Relaxed structures: Cu2CdSiS2Te2

In Cu2CdSiS2Te2, one Te atom in 8 was replaced by P, Se or I. All runs used one cell of 32 atoms, in which the atoms and the lattice relaxed.

P substituting for Te in Cu2CdSiS2Te2 (C2), 1 in 8, relaxed in r2SCAN:
32
Lattice="2.5341 5.7274 -5.1614 -2.5232 5.744 5.1849 12.2677 0.0112 -0.0538" pbc="T T T"
Cu 4.835 5.723 -3.602
S 9.208 4.212 -3.086
S 3.035 7.071 -3.089
Si 7.395 3.127 -2.602
Si 13.508 5.962 -2.629
Si 7.498 8.722 -2.436
S 11.718 7.073 -2.112
S 5.636 4.25 -2.04
Cu 9.725 5.944 -1.551
Cu 3.884 2.859 -1.53
Cu 3.855 8.562 -1.539
P 8.215 7.437 -0.776
Te 8.189 1.632 -0.734
Te 2.055 4.482 -0.689
Te 2.055 10.217 -0.682
Cd 12.221 2.76 -0.077
Cd 6.391 5.845 -0.065
Cd 12.258 8.469 -0.028
Cd 6.139 11.335 -0.003
Te 10.192 4.548 0.64
Te 4.116 1.629 0.75
Te 4.109 7.337 0.733
Te 10.192 10.227 0.657
Cu 8.344 8.48 1.236
Cu 8.419 2.881 1.539
Cu 2.332 5.681 1.606
S 6.643 4.228 2.044
S 0.556 7.072 2.124
Si 11.001 5.986 2.542
S 9.212 7.128 2.985
S 3.13 4.153 3.118
Cu 7.462 5.743 3.545

P substituting for Te in Cu2CdSiS2Te2 (C2), 1 in 8, relaxed in PBEsol:
32
Lattice="2.5154 5.6586 -5.1207 -2.5053 5.6762 5.1451 12.1764 0.0103 -0.0546" pbc="T T T"
Cu 4.79 5.646 -3.566
S 9.17 4.169 -3.07
S 3.037 6.998 -3.076
Si 7.34 3.096 -2.584
Si 13.404 5.896 -2.613
Si 7.444 8.616 -2.411
S 11.602 6.996 -2.081
S 5.573 4.216 -2.01
Cu 9.667 5.849 -1.559
Cu 3.862 2.819 -1.532
Cu 3.832 8.453 -1.541
P 8.179 7.336 -0.753
Te 8.146 1.603 -0.72
Te 2.06 4.421 -0.676
Te 2.058 10.084 -0.664
Cd 12.13 2.737 -0.078
Cd 6.337 5.788 -0.061
Cd 12.165 8.378 -0.025
Cd 6.092 11.208 0.002
Te 10.094 4.485 0.62
Te 10.09 10.096 0.639
Te 4.067 1.607 0.732
Te 4.058 7.241 0.715
Cu 8.27 8.366 1.257
Cu 8.35 2.836 1.534
Cu 2.304 5.603 1.599
S 6.61 4.188 2.013
S 0.579 6.997 2.101
Si 10.918 5.918 2.521
S 9.119 7.058 2.967
S 3.087 4.114 3.102
Cu 7.416 5.669 3.506

Se substituting for Te in Cu2CdSiS2Te2 (C2), 1 in 8, relaxed in r2SCAN:
32
Lattice="2.5233 5.7765 -5.1872 -2.5103 5.7854 5.2034 12.2204 0.0138 -0.0492" pbc="T T T"
Cu 4.796 5.772 -3.622
S 9.165 4.265 -3.121
S 3.005 7.134 -3.111
Si 7.381 3.146 -2.617
Si 13.45 6.009 -2.63
S 5.611 4.276 -2.078
S 11.674 7.148 -2.114
Cu 9.821 5.863 -1.59
Cu 3.813 8.627 -1.564
Cu 3.844 2.887 -1.546
Se 8.125 7.494 -0.794
Te 8.164 1.66 -0.74
Te 2.038 4.528 -0.695
Te 2.057 10.324 -0.702
Cd 12.168 2.785 -0.074
Cd 6.23 5.726 -0.02
Cd 0.026 8.532 0.025
Cd 6.128 11.442 -0.02
Te 4.084 1.643 0.737
Te 10.15 4.6 0.655
Te 4.11 7.417 0.716
Te 10.187 10.325 0.664
Cu 8.376 8.643 1.414
Cu 8.42 2.887 1.534
Cu 2.339 5.742 1.589
S 6.646 4.239 2.093
S 0.566 7.135 2.123
Si 4.898 3.075 2.644
Si -1.248 6.031 2.6
S 9.178 7.177 3.009
S 3.102 4.199 3.123
Cu 7.434 5.792 3.587

Se substituting for Te in Cu2CdSiS2Te2 (C2), 1 in 8, relaxed in PBEsol:
32
Lattice="2.5042 5.7186 -5.1468 -2.4907 5.7259 5.1614 12.122 0.0142 -0.051" pbc="T T T"
Cu 4.75 5.706 -3.583
S 9.121 4.231 -3.108
S 3.003 7.074 -3.1
Si 7.322 3.122 -2.599
Si 13.342 5.954 -2.61
S 5.54 4.245 -2.052
S 11.555 7.083 -2.083
Cu 9.743 5.795 -1.584
Cu 3.786 8.529 -1.562
Cu 3.823 2.846 -1.546
Se 8.078 7.403 -0.774
Te 8.116 1.637 -0.726
Te 2.045 4.473 -0.68
Te 2.061 10.214 -0.686
Cd 12.071 2.769 -0.079
Cd 6.175 5.677 -0.021
Cd 0.029 8.455 0.028
Cd 6.08 11.335 -0.02
Te 10.047 4.543 0.641
Te 10.09 10.219 0.641
Te 4.031 1.62 0.719
Te 4.054 7.333 0.699
Cu 8.303 8.544 1.391
Cu 8.346 2.844 1.532
Cu 2.316 5.67 1.587
S 6.616 4.207 2.063
S 0.591 7.069 2.095
Si 4.857 3.048 2.622
Si -1.238 5.976 2.579
S 9.081 7.122 2.985
S 3.049 4.164 3.11
Cu 7.384 5.73 3.542

I substituting for Te in Cu2CdSiS2Te2 (C2), 1 in 8, relaxed in r2SCAN:
32
Lattice="2.4749 5.8674 -5.2824 -2.5246 5.8035 5.1885 12.3088 -0.0516 0.0322" pbc="T T T"
Cu 4.82 5.844 -3.724
S 9.175 4.296 -3.18
S 3.018 7.188 -3.149
Si 7.408 3.145 -2.643
Si 13.517 6.024 -2.642
S 5.613 4.3 -2.183
S 11.709 7.151 -2.155
Cu 3.802 8.802 -1.682
Cu 3.822 2.929 -1.621
Cu 10.12 5.598 -1.556
Te 2.023 4.605 -0.787
Te 1.983 10.427 -0.816
Te 8.18 1.658 -0.74
I 8.196 7.275 -0.541
Cd 12.244 8.581 -0.06
Cd 6.05 11.544 -0.11
Cd 0.078 2.749 0.046
Cd 5.999 5.523 0.037
Te 4.111 7.526 0.595
Te 10.188 10.377 0.63
Te 4.074 1.698 0.665
Te 10.299 4.447 0.745
Cu 2.269 5.908 1.457
Cu 8.447 2.834 1.588
Cu 8.506 8.763 1.754
S 0.481 7.234 2.021
S 6.703 4.257 2.099
Si 4.831 3.197 2.604
Si -1.261 6.057 2.566
S 3.018 4.388 3.001
S 9.268 7.129 3.155
Cu 7.45 5.782 3.629

I substituting for Te in Cu2CdSiS2Te2 (C2), 1 in 8, relaxed in PBEsol:
32
Lattice="2.4838 5.8112 -5.2545 -2.5028 5.7524 5.1807 12.1489 -0.0197 -0.0289" pbc="T T T"
Cu 4.77 5.783 -3.704
S 9.105 4.293 -3.184
S 3.024 7.137 -3.154
Si 7.331 3.136 -2.65
Si 13.36 5.999 -2.674
S 5.524 4.278 -2.179
S 11.556 7.145 -2.174
Cu 3.786 8.675 -1.673
Cu 3.791 2.895 -1.635
Cu 9.966 5.64 -1.596
Te 2.032 4.546 -0.758
Te 2.029 10.326 -0.79
Te 8.097 1.651 -0.746
I 8.036 7.309 -0.639
Cd -0.008 8.552 -0.063
Cd 6.018 11.438 -0.114
Cd 0.052 2.744 0.036
Cd 5.915 5.481 0.016
Te 4.003 1.669 0.636
Te 4.036 7.447 0.6
Te 10.079 10.295 0.579
Te 10.134 4.47 0.668
Cu 8.355 2.833 1.539
Cu 2.273 5.792 1.489
Cu 8.398 8.706 1.679
S 0.539 7.159 2.019
S 6.67 4.264 2.062
Si 4.815 3.18 2.516
Si -1.237 6.014 2.569
S 2.988 4.29 3.021
S 9.121 7.121 3.09
Cu 7.37 5.764 3.592
